Relaxed structures: TaMo2Cu2Al6

Biaxial strain was applied to TaMo2Cu2Al6 in the (001) plane. Positive strain is tensile. Indices refer to the conventional cell of the ordered crystal (Cm). The atoms and the rest of the lattice relaxed, so that the only stress is the imposed one.

TaMo2Cu2Al6 (Cm), relaxed in revTPSS (VASP):
{"group": "Cm", "cell": {"a": 9.314, "b": 3.672, "c": 9.657, "beta": 102.85}, "sites": [["Al", "2a", 0.0489, 0.5, 0.8171], ["Al", "2a", 0.1453, 0.5, 0.4591], ["Al", "2a", 0.1932, 0, 0.2667], ["Al", "2a", 0.2719, 0, 0.9033], ["Al", "2a", 0.3544, 0, 0.5602], ["Al", "2a", 0.4477, 0, 0.1772], ["Cu", "2a", 0.2347, 0.5, 0.0905], ["Cu", "2a", 0.3047, 0.5, 0.7258], ["Mo", "2a", 0.0761, 0, 0.6344], ["Mo", "2a", 0.4213, 0.5, 0.3686], ["Ta", "2a", 0.0017, 0, 0.997]]}

TaMo2Cu2Al6 (Cm), -1.6% biaxial strain in the (001) plane, relaxed in PBE (VASP):
{"group": "Cm", "cell": {"a": 9.26, "b": 3.646, "c": 9.883, "beta": 102.75}, "sites": [["Al", "2a", 0.0427, 0.5, 0.8133], ["Al", "2a", 0.1459, 0.5, 0.458], ["Al", "2a", 0.1936, 0, 0.2679], ["Al", "2a", 0.2708, 0, 0.9039], ["Al", "2a", 0.3543, 0, 0.5587], ["Al", "2a", 0.4485, 0, 0.1784], ["Cu", "2a", 0.2363, 0.5, 0.0922], ["Cu", "2a", 0.3057, 0.5, 0.7272], ["Mo", "2a", 0.0761, 0, 0.6326], ["Mo", "2a", 0.4231, 0.5, 0.3699], ["Ta", "2a", 0.003, 0, 0.9977]]}

TaMo2Cu2Al6 (Cm), -0.8% biaxial strain in the (001) plane, relaxed in PBE (VASP):
{"group": "Cm", "cell": {"a": 9.335, "b": 3.676, "c": 9.805, "beta": 102.83}, "sites": [["Al", "2a", 0.046, 0.5, 0.8151], ["Al", "2a", 0.146, 0.5, 0.4584], ["Al", "2a", 0.1937, 0, 0.2674], ["Al", "2a", 0.2714, 0, 0.9036], ["Al", "2a", 0.354, 0, 0.5596], ["Al", "2a", 0.4481, 0, 0.178], ["Cu", "2a", 0.2357, 0.5, 0.0914], ["Cu", "2a", 0.3047, 0.5, 0.7265], ["Mo", "2a", 0.0755, 0, 0.6327], ["Mo", "2a", 0.4226, 0.5, 0.3699], ["Ta", "2a", 0.0024, 0, 0.9974]]}

TaMo2Cu2Al6 (Cm), +0.8% biaxial strain in the (001) plane, relaxed in PBE (VASP):
{"group": "Cm", "cell": {"a": 9.486, "b": 3.735, "c": 9.652, "beta": 102.83}, "sites": [["Al", "2a", 0.0528, 0.5, 0.8185], ["Al", "2a", 0.1461, 0.5, 0.4589], ["Al", "2a", 0.1939, 0, 0.2661], ["Al", "2a", 0.2723, 0, 0.903], ["Al", "2a", 0.3533, 0, 0.5617], ["Al", "2a", 0.4481, 0, 0.1777], ["Cu", "2a", 0.2344, 0.5, 0.09], ["Cu", "2a", 0.3026, 0.5, 0.7253], ["Mo", "2a", 0.0743, 0, 0.6328], ["Mo", "2a", 0.4213, 0.5, 0.3697], ["Ta", "2a", 0.0008, 0, 0.9965]]}

TaMo2Cu2Al6 (Cm), +1.6% biaxial strain in the (001) plane, relaxed in PBE (VASP):
{"group": "Cm", "cell": {"a": 9.561, "b": 3.765, "c": 9.57, "beta": 102.74}, "sites": [["Al", "2a", 0.0562, 0.5, 0.8201], ["Al", "2a", 0.1462, 0.5, 0.4591], ["Al", "2a", 0.1939, 0, 0.2653], ["Al", "2a", 0.2727, 0, 0.9026], ["Al", "2a", 0.3531, 0, 0.5629], ["Al", "2a", 0.4486, 0, 0.1777], ["Cu", "2a", 0.2338, 0.5, 0.0894], ["Cu", "2a", 0.3015, 0.5, 0.7247], ["Mo", "2a", 0.0737, 0, 0.6328], ["Mo", "2a", 0.4205, 0.5, 0.3695], ["Ta", "2a", 0.4999, 0.5, 0.9959]]}

TaMo2Cu2Al6 (Cm), +1.6% biaxial strain in the (001) plane, relaxed in revTPSS (VASP):
{"group": "Cm", "cell": {"a": 9.464, "b": 3.731, "c": 9.496, "beta": 102.71}, "sites": [["Al", "2a", 0.056, 0.5, 0.8205], ["Al", "2a", 0.1453, 0.5, 0.4594], ["Al", "2a", 0.1933, 0, 0.2653], ["Al", "2a", 0.2729, 0, 0.9026], ["Al", "2a", 0.3537, 0, 0.5627], ["Al", "2a", 0.4483, 0, 0.1771], ["Cu", "2a", 0.2335, 0.5, 0.0894], ["Cu", "2a", 0.3025, 0.5, 0.7246], ["Mo", "2a", 0.0748, 0, 0.6342], ["Mo", "2a", 0.4197, 0.5, 0.3684], ["Ta", "2a", 0.4999, 0.5, 0.9959]]}

TaMo2Cu2Al6 (Cm), +1.6% biaxial strain in the (001) plane, other dimensions held, relaxed in PBE (VASP):
{"group": "Cm", "cell": {"a": 9.561, "b": 3.765, "c": 9.737, "beta": 103.05}, "sites": [["Al", "2a", 0.0532, 0.5, 0.8186], ["Al", "2a", 0.1462, 0.5, 0.459], ["Al", "2a", 0.1941, 0, 0.2658], ["Al", "2a", 0.2724, 0, 0.9028], ["Al", "2a", 0.3531, 0, 0.5621], ["Al", "2a", 0.4477, 0, 0.1774], ["Cu", "2a", 0.2348, 0.5, 0.0899], ["Cu", "2a", 0.3021, 0.5, 0.7254], ["Mo", "2a", 0.0737, 0, 0.6321], ["Mo", "2a", 0.4217, 0.5, 0.3704], ["Ta", "2a", 0.0009, 0, 0.9964]]}
